Relaxed structures from a DFT study of Y on Ge's site in GeO2 (P3121)

They can include metastable forms and reference structures, such as a clean host or a free molecule. Learned potentials proposed many of the starting structures, and made any amorphous part.

A periodic cell (Ge23O48Y, charge -1), relaxed in r2SCAN:
72
Lattice="-4.9875 -8.6387 0 -9.9751 0 0 0 0 -11.3487" pbc="T T T"
Ge -11.02 -2.1 -11.256
O -6.642 -0.186 -11.119
O -4.378 -4.41 -11.027
O -9.223 -4.735 -10.768
O -1.598 -0.489 -10.81
O -8.674 -7.347 -9.972
O -4.164 -6.979 -10.041
O -11.381 -3.243 -9.953
O -6.263 -2.704 -9.988
Ge -5.311 -4.117 -9.547
Y -7.99 -0.017 -9.469
Ge -2.619 0.001 -9.461
Ge -10.294 -4.516 -9.369
O -6.396 -5.393 -8.965
O -3.679 -1.297 -8.953
O -11.254 -5.923 -8.935
O -9.169 -1.671 -8.866
O -6.591 -8.146 -8.111
O -4.242 -3.9 -8.147
O -9.359 -4.237 -7.887
O -11.646 -8.45 -7.813
Ge -6.04 -6.536 -7.661
Ge -3.604 -2.372 -7.564
Ge -8.746 -2.618 -7.496
Ge -11.014 -6.896 -7.446
O -4.359 -6.823 -7.184
O -7.019 -2.747 -7.083
O -9.306 -7.005 -7.011
O -1.958 -2.653 -7.01
O -6.837 -5.974 -6.176
O -4.503 -1.681 -6.215
O -11.833 -6.038 -6.107
O -9.405 -1.893 -6.01
Ge -6.191 -1.921 -5.764
Ge -13.534 -6.235 -5.713
Ge -8.502 -6.224 -5.66
Ge -11.101 -2.007 -5.591
O -4.193 -4.663 -5.235
O -6.791 -0.382 -5.161
O -1.706 -0.399 -5.181
O -9.169 -4.69 -5.111
O -13.849 -7.334 -4.357
O -6.273 -2.952 -4.322
O -8.698 -7.274 -4.247
O -11.314 -3.075 -4.203
Ge -12.805 -8.637 -3.785
Ge -7.698 -8.635 -3.788
Ge -5.218 -4.268 -3.848
Ge -10.21 -4.367 -3.719
O -6.317 -5.563 -3.364
O -3.699 -1.367 -3.33
O -11.261 -5.684 -3.247
O -8.857 -1.302 -3.21
O -4.172 -3.947 -2.459
O -11.777 -8.254 -2.41
O -6.698 -8.234 -2.391
O -9.181 -3.97 -2.336
Ge -6.11 -6.63 -1.975
Ge -8.539 -2.401 -1.855
Ge -3.497 -2.415 -1.918
Ge -11.179 -6.716 -1.805
O -4.417 -6.757 -1.547
O -6.837 -2.604 -1.465
O -9.49 -6.952 -1.358
O -1.833 -2.665 -1.396
O -6.945 -5.985 -0.557
O -4.303 -1.634 -0.567
O -12.007 -5.889 -0.486
O -9.336 -1.816 -0.38
Ge -3.756 -6.028 -0.063
Ge -6.011 -1.741 -0.134
Ge -8.592 -6.265 -0.007

A periodic cell (Ge23O48Y, charge +1), relaxed in r2SCAN:
72
Lattice="-4.9875 -8.6387 0 -9.9751 0 0 0 0 -11.3487" pbc="T T T"
Ge -8.474 -6.202 -11.322
Ge -11.029 -2.08 -11.282
O -12.876 -8.392 -10.87
O -9.131 -4.673 -10.782
O -6.484 -0.157 -10.694
O -1.431 -0.459 -10.641
O -5.892 -3.268 -10.38
O -4.21 -6.04 -10.121
O -8.681 -7.337 -9.986
O -11.401 -3.248 -10.013
Ge -5.135 -4.562 -9.489
Ge -2.675 -0.013 -9.461
Ge -10.263 -4.476 -9.424
O -11.234 -5.909 -9.112
O -9.022 -1.768 -8.963
O -3.778 -1.27 -8.96
Y -14.067 -8.326 -8.823
O -6.528 -5.357 -8.755
O -6.507 -8.11 -8.18
O -4.06 -4.004 -8.211
O -12.186 -8.212 -7.895
O -9.406 -4.248 -7.885
Ge -11.218 -6.823 -7.588
Ge -3.64 -2.403 -7.604
Ge -8.736 -2.651 -7.496
Ge -6.325 -6.493 -7.427
O -4.589 -6.744 -7.063
O -1.966 -2.501 -7.082
O -9.55 -7.061 -7.005
O -7.044 -2.776 -7.003
O -11.954 -5.84 -6.276
O -4.543 -1.757 -6.246
O -9.479 -1.642 -6.198
O -7.131 -6.009 -5.986
Ge -3.601 -6.113 -5.682
Ge -6.202 -1.953 -5.689
Ge -1.182 -1.783 -5.672
Ge -8.857 -6.2 -5.631
O -9.319 -4.55 -5.237
O -4.288 -4.582 -5.162
O -6.713 -0.345 -5.173
O -1.835 -0.199 -5.244
O -13.743 -7.232 -4.335
O -8.941 -7.212 -4.177
O -6.337 -2.931 -4.218
O -11.327 -2.797 -4.231
Ge -12.69 -8.536 -3.786
Ge -7.789 -8.496 -3.793
Ge -10.25 -4.115 -3.805
Ge -5.253 -4.217 -3.718
O -11.228 -5.513 -3.369
O -3.773 -1.258 -3.352
O -6.25 -5.576 -3.216
O -8.804 -1.157 -3.239
O -6.756 -8.203 -2.388
O -11.668 -8.11 -2.393
O -9.16 -3.847 -2.444
O -4.267 -3.821 -2.297
Ge -10.887 -6.576 -2.014
Ge -6.033 -6.684 -1.872
Ge -8.56 -2.281 -1.903
Ge -3.555 -2.247 -1.916
O -4.333 -6.996 -1.5
O -6.861 -2.356 -1.456
O -9.249 -6.825 -1.442
O -1.901 -2.548 -1.409
O -11.776 -5.853 -0.624
O -4.325 -1.461 -0.518
O -6.762 -6.048 -0.387
O -9.373 -1.822 -0.422
Ge -13.231 -6.674 -0.159
Ge -5.989 -1.806 -0.037

A periodic cell (Ge23O48Y, charge +3, atomic moments summing to 1.7 μB), relaxed in r2SCAN:
72
Lattice="-4.9875 -8.6387 0 -9.9751 0 0 0 0 -11.3487" pbc="T T T"
Ge -8.574 -6.178 -11.286
Ge -11.058 -1.908 -11.316
O -6.94 -0.609 -11.129
O -1.831 -0.36 -10.89
O -9.322 -4.67 -10.827
O -4.009 -4.753 -10.681
Y -11.342 -7.514 -10.268
O -8.895 -7.363 -9.964
O -6.351 -3.169 -9.958
O -14.018 -7.795 -9.884
O -11.127 -2.818 -9.799
Ge -5.255 -4.417 -9.442
Ge -2.796 -0.048 -9.44
Ge -10.183 -4.218 -9.339
O -9.179 -0.252 -9.33
O -6.244 -5.816 -9.039
O -3.861 -1.374 -9.007
O -11.193 -5.585 -8.857
O -11.592 -8.155 -8.261
O -8.965 -4.04 -8.087
O -6.83 -8.308 -8.006
O -4.322 -4.013 -8.002
Ge -6.115 -6.759 -7.551
Ge -3.668 -2.433 -7.606
Ge -11.123 -6.744 -7.413
O -4.444 -6.956 -7.054
O -1.983 -2.664 -7.121
O -9.421 -6.894 -6.953
O -6.901 -2.959 -6.656
Ge -8.614 -3.203 -6.626
O -4.383 -1.696 -6.164
O -6.889 -5.988 -6.145
O -11.954 -5.948 -6.093
O -9.505 -1.783 -6.15
Ge -1.253 -1.873 -5.738
Ge -8.525 -6.277 -5.61
Ge -3.651 -6.266 -5.645
Ge -5.985 -1.95 -5.523
O -9.106 -4.519 -5.287
O -6.733 -0.388 -5.243
O -1.833 -0.295 -5.226
O -4.221 -4.694 -5.065
O -13.803 -7.343 -4.252
O -11.37 -2.918 -4.303
O -8.761 -7.213 -4.127
O -6.057 -2.858 -3.987
Ge -10.255 -4.165 -3.842
Ge -7.743 -0.037 -3.836
Ge -2.798 -0.026 -3.777
Ge -5.261 -4.382 -3.703
O -11.154 -5.639 -3.526
O -6.393 -5.639 -3.271
O -8.683 -1.434 -3.333
O -3.784 -1.408 -3.282
O -11.632 -8.252 -2.518
O -6.789 -8.353 -2.35
O -9.277 -3.982 -2.415
O -4.124 -4.104 -2.198
Ge -11.012 -6.674 -2.123
Ge -6.214 -6.766 -1.916
Ge -8.562 -2.441 -1.884
Ge -3.569 -2.338 -1.807
O -4.513 -6.84 -1.465
O -6.955 -2.958 -1.398
O -1.947 -2.742 -1.287
O -9.609 -7.028 -1.125
Ge -3.713 -5.399 -0.897
O -12.007 -5.95 -0.779
O -9.431 -1.681 -0.556
O -6.944 -6.009 -0.496
O -4.489 -1.85 -0.43
Ge -6.205 -2.129 -0.019

A periodic cell (Ge23O48Y, atomic moments summing to 0.8 μB), relaxed in r2SCAN:
72
Lattice="-4.9875 -8.6387 0 -9.9751 0 0 0 0 -11.3487" pbc="T T T"
Ge -11.028 -2.089 -11.265
O -6.613 -0.207 -11.103
O -4.36 -4.396 -10.993
O -9.239 -4.74 -10.793
O -1.597 -0.478 -10.812
O -4.182 -7.015 -10.14
O -8.688 -7.349 -9.971
O -6.272 -2.707 -9.977
O -11.363 -3.21 -9.935
Ge -5.314 -4.12 -9.52
Y -8.026 -0.016 -9.478
Ge -2.627 -0.001 -9.464
Ge -10.297 -4.515 -9.394
O -6.385 -5.418 -8.975
O -3.689 -1.299 -8.955
O -11.267 -5.918 -8.941
O -9.182 -1.628 -8.767
O -6.592 -8.158 -8.113
O -4.254 -3.898 -8.122
O -9.339 -4.245 -7.922
O -11.619 -8.427 -7.837
Ge -6.051 -6.548 -7.653
Ge -3.597 -2.368 -7.561
Ge -10.988 -6.849 -7.439
Ge -8.742 -2.654 -7.437
O -4.351 -6.82 -7.212
O -7.01 -2.746 -7.069
O -9.291 -6.993 -7.011
O -1.951 -2.655 -7.013
O -6.826 -5.974 -6.166
O -4.495 -1.673 -6.212
O -11.841 -6.042 -6.108
O -9.414 -1.898 -5.982
Ge -13.547 -6.237 -5.721
Ge -6.169 -1.941 -5.738
Ge -8.49 -6.22 -5.642
Ge -11.122 -1.996 -5.584
O -4.2 -4.668 -5.229
O -6.795 -0.388 -5.179
O -1.724 -0.385 -5.189
O -9.172 -4.679 -5.13
O -13.849 -7.345 -4.373
O -6.265 -2.955 -4.294
O -8.713 -7.268 -4.237
O -11.321 -3.061 -4.193
Ge -12.803 -8.638 -3.787
Ge -7.713 -8.636 -3.788
Ge -5.217 -4.284 -3.833
Ge -10.207 -4.349 -3.731
O -6.331 -5.572 -3.369
O -11.257 -5.677 -3.273
O -3.709 -1.378 -3.341
O -8.851 -1.298 -3.196
O -11.784 -8.247 -2.395
O -6.714 -8.248 -2.386
O -4.176 -3.959 -2.438
O -9.184 -3.968 -2.338
Ge -6.134 -6.64 -1.981
Ge -3.484 -2.421 -1.933
Ge -11.161 -6.695 -1.832
Ge -8.547 -2.403 -1.846
O -4.427 -6.745 -1.577
O -6.84 -2.605 -1.461
O -9.485 -6.959 -1.365
O -1.824 -2.673 -1.401
O -6.941 -5.988 -0.551
O -4.287 -1.642 -0.569
O -11.999 -5.892 -0.498
O -9.326 -1.818 -0.353
Ge -3.755 -5.986 -0.123
Ge -5.982 -1.789 -0.137
Ge -8.59 -6.272 -0.011

A periodic cell (Ge23O48Y, charge +2, atomic moments summing to 0.8 μB), relaxed in r2SCAN:
72
Lattice="-4.9875 -8.6387 0 -9.9751 0 0 0 0 -11.3487" pbc="T T T"
Ge -8.592 -6.317 -11.267
Ge -10.994 -2.039 -11.26
Ge -6.025 -2.027 -11.342
O -6.766 -0.488 -11.193
O -4.271 -4.221 -11.09
O -9.306 -4.785 -10.806
O -1.675 -0.463 -10.819
Y -12.345 -7.652 -9.965
O -4.261 -6.34 -10.012
O -8.835 -7.454 -9.946
O -6.231 -3.001 -9.883
O -11.166 -3.023 -9.792
O -4.683 -7.541 -9.55
Ge -5.264 -4.453 -9.548
Ge -2.748 -0.109 -9.447
Ge -10.232 -4.442 -9.346
O -3.756 -1.487 -9.058
O -11.228 -5.84 -8.884
O -6.499 -5.554 -8.886
O -4.176 -4.141 -8.171
O -11.75 -8.34 -8.053
O -6.844 -8.31 -7.984
O -9.136 -4.249 -7.987
Ge -3.638 -2.551 -7.663
Ge -6.131 -6.735 -7.621
Ge -11.085 -6.914 -7.37
O -4.451 -6.943 -7.104
O -1.989 -2.761 -7.057
O -9.387 -7.04 -6.943
O -6.962 -3.025 -6.705
Ge -8.667 -3.317 -6.618
O -4.44 -1.781 -6.281
O -6.863 -6.066 -6.12
O -11.906 -6.044 -6.074
O -9.509 -1.867 -6.146
Ge -13.605 -6.321 -5.681
Ge -1.251 -1.948 -5.694
Ge -8.502 -6.348 -5.618
Ge -6.025 -2.003 -5.596
O -9.109 -4.614 -5.242
O -6.727 -0.439 -5.226
O -1.786 -0.349 -5.214
O -4.219 -4.742 -5.138
O -13.808 -7.401 -4.293
O -11.31 -2.986 -4.253
O -8.742 -7.267 -4.137
O -6.047 -2.894 -4.05
Ge -7.73 -0.062 -3.817
Ge -2.739 -0.036 -3.764
Ge -5.212 -4.393 -3.748
Ge -10.209 -4.234 -3.748
O -11.182 -5.636 -3.357
O -3.663 -1.476 -3.345
O -6.366 -5.602 -3.233
O -8.668 -1.436 -3.245
O -11.639 -8.27 -2.495
O -6.722 -8.34 -2.351
O -9.145 -4.002 -2.39
O -3.996 -4.101 -2.339
Ge -11.006 -6.735 -1.983
Ge -6.201 -6.738 -1.88
Ge -8.447 -2.468 -1.818
Ge -3.486 -2.362 -1.837
O -4.476 -6.791 -1.486
O -9.405 -6.98 -1.347
O -6.812 -2.897 -1.349
O -1.877 -2.802 -1.28
Ge -3.677 -5.341 -0.924
O -12.018 -6.009 -0.64
O -4.388 -1.607 -0.574
O -6.921 -6.083 -0.415
O -9.335 -1.814 -0.432

A periodic cell (Ge23O48Y, charge -1), relaxed in r2SCAN:
72
Lattice="-4.9875 -8.6387 0 -9.9751 0 0 0 0 -11.3487" pbc="T T T"
Ge -3.698 -6.099 -11.34
Ge -10.928 -2.122 -11.215
O -6.515 -0.214 -11.215
O -4.329 -4.49 -10.946
O -1.525 -0.514 -10.78
O -9.214 -4.776 -10.749
O -8.656 -7.402 -10.011
O -14.037 -7.137 -10.023
O -11.366 -3.289 -9.963
O -6.244 -2.718 -10.046
Y -7.933 -0.243 -9.598
Ge -5.327 -4.138 -9.53
Ge -2.599 -0.038 -9.466
Ge -10.298 -4.573 -9.36
O -6.396 -5.447 -8.999
O -3.655 -1.348 -8.976
O -11.299 -5.95 -8.943
O -9.245 -1.748 -8.861
O -6.652 -8.161 -8.069
O -4.327 -3.889 -8.089
O -11.704 -8.511 -7.879
O -9.376 -4.297 -7.865
Ge -6.102 -6.546 -7.638
Ge -11.106 -6.955 -7.471
Ge -8.809 -2.661 -7.47
Ge -3.641 -2.367 -7.544
O -4.436 -6.805 -7.13
O -7.071 -2.76 -7.084
O -9.4 -7.051 -7.003
O -2.013 -2.675 -6.953
O -6.939 -5.935 -6.2
O -4.558 -1.625 -6.236
O -11.888 -6.087 -6.119
O -9.45 -1.914 -5.992
Ge -6.241 -1.902 -5.786
Ge -8.601 -6.212 -5.686
Ge -3.61 -6.211 -5.689
Ge -1.169 -1.992 -5.557
O -4.192 -4.613 -5.227
O -6.896 -0.373 -5.218
O -1.711 -0.361 -5.184
O -9.259 -4.677 -5.126
O -13.878 -7.288 -4.306
O -6.271 -2.904 -4.317
O -8.722 -7.238 -4.243
O -11.333 -3.028 -4.139
Ge -12.824 -8.605 -3.787
Ge -7.687 -8.569 -3.784
Ge -5.196 -4.199 -3.828
Ge -10.222 -4.331 -3.684
O -6.265 -5.515 -3.34
O -3.644 -1.331 -3.312
O -11.275 -5.637 -3.195
O -8.857 -1.264 -3.158
O -11.713 -8.247 -2.475
O -4.109 -3.913 -2.462
O -6.676 -8.177 -2.395
O -9.126 -3.953 -2.347
Ge -6.057 -6.589 -1.959
Ge -3.354 -2.411 -1.942
Ge -11.148 -6.727 -1.797
Ge -8.475 -2.394 -1.848
O -4.378 -6.763 -1.502
O -6.761 -2.628 -1.517
O -9.445 -6.946 -1.39
O -1.694 -2.651 -1.402
O -6.915 -5.959 -0.546
O -11.961 -5.933 -0.451
O -4.17 -1.712 -0.547
O -9.225 -1.839 -0.322
Ge -5.892 -1.78 -0.202
Ge -8.559 -6.286 -0.016

A periodic cell (Ge23O48Y, charge -1), relaxed in r2SCAN:
72
Lattice="-4.9875 -8.6387 0 -9.9751 0 0 0 0 -11.3487" pbc="T T T"
Ge -11.07 -2.1 -11.261
O -4.38 -4.366 -11.048
O -6.708 -0.175 -11.041
O -9.266 -4.749 -10.793
O -1.634 -0.485 -10.812
O -8.681 -7.338 -9.956
O -4.214 -6.902 -10.041
O -6.29 -2.721 -9.962
O -11.387 -3.225 -9.93
Ge -5.305 -4.115 -9.551
Ge -7.612 -8.63 -9.445
Y -12.971 -8.501 -9.358
Ge -10.304 -4.513 -9.375
O -6.388 -5.386 -8.951
O -11.245 -5.923 -8.894
O -9.123 -1.573 -8.858
O -3.681 -1.288 -8.928
O -4.227 -3.906 -8.155
O -6.578 -8.141 -8.106
O -9.33 -4.194 -7.931
O -11.575 -8.435 -7.735
Ge -5.997 -6.538 -7.669
Ge -3.591 -2.382 -7.554
Ge -8.717 -2.58 -7.529
Ge -10.944 -6.875 -7.396
O -4.303 -6.841 -7.209
O -6.998 -2.731 -7.089
O -9.227 -6.961 -7.013
O -1.942 -2.667 -7.014
O -6.754 -5.986 -6.156
O -4.481 -1.707 -6.191
O -11.796 -6.021 -6.074
O -9.387 -1.902 -6.022
Ge -6.176 -1.925 -5.756
Ge -13.501 -6.255 -5.713
Ge -8.418 -6.229 -5.634
Ge -11.078 -2.033 -5.593
O -4.178 -4.691 -5.23
O -1.697 -0.435 -5.162
O -9.136 -4.712 -5.106
O -6.745 -0.393 -5.108
O -13.844 -7.364 -4.376
O -6.284 -2.986 -4.336
O -8.666 -7.295 -4.245
O -11.296 -3.107 -4.211
Ge -5.231 -4.3 -3.862
Ge -7.823 -0.023 -3.769
Ge -2.708 -0.038 -3.773
Ge -10.204 -4.407 -3.73
O -6.334 -5.598 -3.385
O -11.263 -5.719 -3.253
O -3.731 -1.382 -3.318
O -8.873 -1.331 -3.226
O -11.834 -8.264 -2.36
O -6.704 -8.262 -2.372
O -4.225 -3.96 -2.448
O -9.192 -4.004 -2.335
Ge -6.132 -6.647 -1.98
Ge -8.578 -2.422 -1.857
Ge -3.58 -2.42 -1.888
Ge -11.196 -6.728 -1.795
O -4.434 -6.746 -1.559
O -1.917 -2.684 -1.371
O -6.881 -2.589 -1.437
O -9.509 -6.984 -1.349
O -6.968 -5.986 -0.569
O -4.385 -1.602 -0.56
O -12.022 -5.89 -0.48
O -9.397 -1.833 -0.406
Ge -3.781 -5.994 -0.086
Ge -6.087 -1.724 -0.088
Ge -8.61 -6.277 -0.008

A periodic cell (Ge53O108Y, charge -1), relaxed in r2SCAN:
162
Lattice="7.4813 -4.3193 -11.3487 0 8.6387 -11.3487 7.4813 4.3193 11.3487" pbc="T T T"
O 5.824 4.771 -19.44
O 8.052 2.44 -17.369
Ge 6.348 2.367 -16.974
O 5.731 3.956 -16.549
O 8.684 5.656 -15.654
O 6.096 1.316 -15.579
O 3.724 5.679 -15.633
Ge 7.176 0.001 -15.129
Ge 4.751 4.345 -15.13
Ge 9.711 4.326 -15.116
O 6.236 7.28 -14.698
O 8.641 3.029 -14.606
O 11.206 7.281 -14.624
O 5.817 4.676 -13.764
O 8.196 0.398 -13.746
O 10.747 4.675 -13.724
Ge 6.466 6.241 -13.285
Ge 8.82 1.956 -13.216
Ge 11.423 6.221 -13.227
O 3.146 5.993 -12.793
O 8.146 6.026 -12.797
O 5.545 1.724 -12.734
O 5.68 6.937 -11.88
O 8.009 2.726 -11.847
O 10.615 6.916 -11.815
Ge 8.732 -1.705 -11.414
Ge 8.926 6.71 -11.364
Ge 3.969 6.836 -11.447
Ge 6.341 2.475 -11.343
O 3.333 8.383 -11.079
O 8.113 -0.086 -10.997
O 5.669 4.04 -10.91
O 8.31 8.281 -10.864
O 10.753 3.887 -10.826
O 13.309 8.184 -10.817
O 8.334 -2.642 -10.027
O 13.563 5.473 -9.97
O 8.716 5.654 -9.964
O 3.727 5.816 -9.991
O 11.107 1.214 -9.931
O 6.137 1.479 -9.899
Ge 7.177 0.106 -9.503
Ge 9.735 4.314 -9.455
Ge 4.678 4.428 -9.496
Y 1.986 8.626 -9.465
Ge 7.294 8.637 -9.458
Ge 12.285 8.636 -9.455
O 8.669 3.012 -8.955
O 3.623 3.107 -8.981
O 6.249 7.312 -8.983
O 6.082 -1.157 -8.942
O 0.843 6.949 -8.88
O 11.212 7.344 -8.932
O 8.22 0.391 -8.099
O 5.723 4.709 -8.094
O 8.307 8.994 -8.051
O 10.73 4.698 -8.046
O 3.325 8.891 -7.848
Ge 6.42 -2.279 -7.619
Ge 8.85 1.941 -7.563
Ge 3.853 2.023 -7.603
Ge 6.347 6.265 -7.567
Ge 11.364 6.261 -7.551
Ge 1.247 6.018 -7.491
O 8.097 -2.557 -7.131
O 10.519 1.693 -7.067
O 5.52 1.766 -7.099
O 2.968 5.892 -7.065
O 13.03 6.014 -7.052
O 8.011 6.008 -7.047
O 5.61 -1.661 -6.167
O 3.003 2.644 -6.184
O 8.026 2.638 -6.164
O 13.025 2.594 -6.175
O 5.476 6.935 -6.192
O 10.522 6.948 -6.158
O 10.623 -1.68 -6.122
Ge 3.936 -1.902 -5.685
Ge 8.935 -1.92 -5.699
Ge 1.335 2.364 -5.695
Ge 6.347 2.411 -5.683
Ge 11.358 2.365 -5.667
Ge 3.795 6.686 -5.722
Ge 8.85 6.71 -5.664
O 3.255 -0.358 -5.192
O 8.288 -0.349 -5.214
O 0.71 3.923 -5.166
O 10.737 3.939 -5.179
O 5.71 3.966 -5.176
O 3.226 8.25 -5.158
O 8.216 8.271 -5.162
O 1.157 1.294 -4.303
O 6.183 1.316 -4.308
O 11.173 1.292 -4.276
O 3.658 5.66 -4.278
O 8.688 5.653 -4.259
O 6.233 9.998 -4.216
Ge 2.227 -0.004 -3.796
Ge 7.245 -0.002 -3.832
Ge 12.233 -0.025 -3.781
Ge 4.679 4.321 -3.782
Ge 9.73 4.32 -3.78
Ge 7.246 8.644 -3.731
O 3.657 2.984 -3.284
O 8.686 2.989 -3.301
O 13.579 3.005 -3.327
O 6.184 7.326 -3.254
O 11.172 7.349 -3.282
O 8.682 11.626 -3.252
O 3.233 0.391 -2.412
O 8.217 0.369 -2.402
O 13.217 0.362 -2.364
O 5.714 4.674 -2.391
O 10.741 4.7 -2.385
O 8.289 8.991 -2.349
Ge 8.851 1.93 -1.898
Ge 13.832 1.95 -1.934
Ge 6.35 6.229 -1.88
Ge 11.36 6.273 -1.893
Ge 8.939 10.559 -1.862
Ge 3.796 1.955 -1.842
O 0.573 1.874 -1.537
O 5.478 1.706 -1.375
O 10.522 1.688 -1.404
O 3.007 5.996 -1.379
O 8.029 6.001 -1.399
O 5.617 10.301 -1.396
O 8.013 2.63 -0.514
O 13.031 2.62 -0.508
O 2.97 2.746 -0.497
O 5.524 6.872 -0.463
O 10.52 6.943 -0.492
O 8.104 11.193 -0.425
Ge 6.347 2.373 0.003
Ge 11.364 2.374 -0.011
Ge 3.856 6.617 0.039
Ge 8.851 6.697 0.002
Ge 6.424 10.915 0.059
O 5.721 3.929 0.53
O 10.728 3.937 0.483
O 8.219 8.246 0.539
O 6.247 1.323 1.415
O 11.212 1.291 1.37
O 8.668 5.625 1.393
Ge 4.678 4.211 1.932
Ge 9.733 4.322 1.892
Ge 7.177 8.53 1.943
O 6.133 7.161 2.34
O 3.721 2.827 2.425
O 8.713 2.984 2.402
O 5.671 4.597 3.345
O 10.753 4.752 3.261
O 8.114 8.717 3.438
Ge 8.92 1.926 3.801
Ge 6.338 6.163 3.782
Ge 3.959 1.799 3.875
O 5.669 1.696 4.314
O 10.609 1.719 4.254
O 8.006 5.91 4.287
O 8.137 2.61 5.232
Ge 6.456 2.394 5.717
O 5.811 3.962 6.197

A periodic cell (Ge53O108Y, charge +1), relaxed in r2SCAN:
162
Lattice="7.4813 -4.3193 -11.3487 0 8.6387 -11.3487 7.4813 4.3193 11.3487" pbc="T T T"
Y 8.412 4.603 -20.14
O 5.936 4.743 -19.482
O 7.986 2.589 -17.545
Ge 6.335 2.369 -16.966
O 5.678 3.948 -16.505
O 8.65 5.619 -15.669
O 6.169 1.326 -15.556
Ge 9.713 4.299 -15.174
Ge 7.211 -0.016 -15.091
Ge 4.67 4.297 -15.083
O 8.693 2.938 -14.714
O 11.142 7.257 -14.651
O 6.112 7.366 -14.556
O 8.245 0.334 -13.693
O 5.665 4.716 -13.688
O 10.679 4.654 -13.74
Ge 8.947 1.909 -13.304
Ge 11.34 6.207 -13.244
Ge 6.308 6.278 -13.183
O 5.58 1.638 -12.781
O 7.991 5.997 -12.741
O 3.027 6.169 -12.746
O 8.129 2.615 -11.904
O 10.538 6.898 -11.83
O 5.508 6.969 -11.763
Ge 6.484 2.262 -11.405
Ge 8.859 6.656 -11.35
Ge 3.813 6.788 -11.302
O 10.757 3.867 -10.851
O 8.252 8.228 -10.853
O 5.807 3.762 -10.799
O 3.428 8.527 -10.808
O 13.446 8.126 -10.652
O 6.511 0.917 -10.266
O 8.219 -1.776 -10.109
O 11.122 1.185 -9.997
O 3.679 5.603 -9.999
O 8.695 5.591 -9.952
O 13.531 5.383 -9.932
Ge 9.719 4.243 -9.475
Ge 4.708 4.254 -9.505
Ge 7.222 8.566 -9.459
Ge 7.317 -0.348 -9.402
Ge 12.249 8.561 -9.424
O 3.672 2.915 -9.008
O 8.662 2.912 -9.011
O 0.971 6.867 -8.956
O 6.171 7.239 -8.994
O 11.19 7.283 -8.896
O 5.932 -1.165 -8.678
O 8.404 0.223 -8.15
O 5.694 4.621 -8.088
O 10.709 4.616 -8.057
O 8.227 8.91 -8.046
O 2.811 9.088 -7.924
Ge 8.879 1.845 -7.624
Ge 3.822 1.903 -7.564
Ge 6.328 6.182 -7.587
Ge 1.271 5.951 -7.517
Ge 11.323 6.17 -7.521
Ge 6.12 -2.295 -7.351
O 5.503 1.654 -7.084
O 10.547 1.671 -7.104
O 7.991 5.928 -7.068
O 7.869 -2.541 -7.036
O 2.958 5.823 -7.02
O 12.999 5.996 -7.025
O 5.434 10.209 -7.041
O 10.477 -1.574 -6.215
O 8.036 2.493 -6.218
O 2.985 2.621 -6.189
O 5.474 6.906 -6.227
O 10.481 6.891 -6.153
O 13.009 2.558 -6.149
O 5.378 -1.772 -5.885
Ge 8.855 -1.891 -5.656
Ge 1.314 2.383 -5.689
Ge 6.359 2.361 -5.71
Ge 11.327 2.354 -5.674
Ge 8.804 6.648 -5.677
Ge 3.808 6.662 -5.722
Ge 3.656 -1.966 -5.516
O 5.793 3.97 -5.264
O 8.099 -0.381 -5.196
O 10.711 3.931 -5.188
O 0.704 3.959 -5.176
O 8.167 8.222 -5.22
O 3.237 8.253 -5.222
O 3.089 -0.37 -5.087
O 11.129 1.291 -4.274
O 6.155 1.36 -4.26
O 8.649 5.613 -4.253
O 3.717 5.66 -4.266
O 1.137 1.424 -4.211
O 6.157 9.939 -4.241
O 10.994 9.881 -4.164
Ge 12.173 -0.042 -3.796
Ge 9.716 4.299 -3.772
Ge 4.806 4.351 -3.849
Ge 7.208 8.604 -3.788
Ge 7.176 0.022 -3.741
Ge 2.121 0.078 -3.677
O 3.789 2.98 -3.406
O 8.693 2.95 -3.291
O 11.164 7.243 -3.268
O 6.182 7.279 -3.262
O 13.621 2.999 -3.243
O 8.557 11.712 -3.187
O 8.269 0.341 -2.392
O 13.164 0.33 -2.376
O 5.796 4.641 -2.416
O 10.729 4.633 -2.363
O 8.288 8.97 -2.436
O 3.191 0.462 -2.317
Ge 4.015 1.988 -1.985
Ge 8.909 1.904 -1.889
Ge 13.825 1.884 -1.899
Ge 6.41 6.204 -1.88
Ge 11.373 6.194 -1.866
Ge 8.817 10.548 -1.884
O 0.561 1.601 -1.503
O 5.637 1.668 -1.411
O 10.583 1.661 -1.387
O 3.127 5.979 -1.448
O 8.088 5.98 -1.404
O 5.525 10.298 -1.382
O 3.105 2.767 -0.64
O 8.109 2.591 -0.471
O 5.591 6.858 -0.46
O 10.566 6.884 -0.455
O 13.095 2.505 -0.414
O 8.012 11.049 -0.41
Ge 1.644 1.949 -0.184
Ge 11.392 2.338 0.027
Ge 6.437 2.351 0.022
Ge 3.912 6.62 0.006
Ge 8.889 6.636 0.028
Ge 6.355 10.813 0.086
O 2.005 0.257 0.482
O 5.769 3.902 0.503
O 10.788 3.898 0.548
O 8.235 8.178 0.561
O 11.232 1.248 1.415
O 6.213 1.282 1.404
O 8.671 5.549 1.402
Ge 4.707 4.202 1.89
Ge 9.72 4.242 1.918
Ge 7.167 8.437 1.947
O 3.693 2.832 2.311
O 8.693 2.884 2.366
O 6.128 7.074 2.359
O 5.658 4.533 3.344
O 10.674 4.637 3.348
O 8.092 8.67 3.449
Ge 3.766 1.838 3.787
Ge 8.815 1.851 3.791
Ge 6.314 6.097 3.82
O 10.492 1.67 4.338
O 7.979 5.856 4.343
O 7.966 2.54 5.172
Ge 6.286 2.313 5.662
O 5.708 3.901 6.161
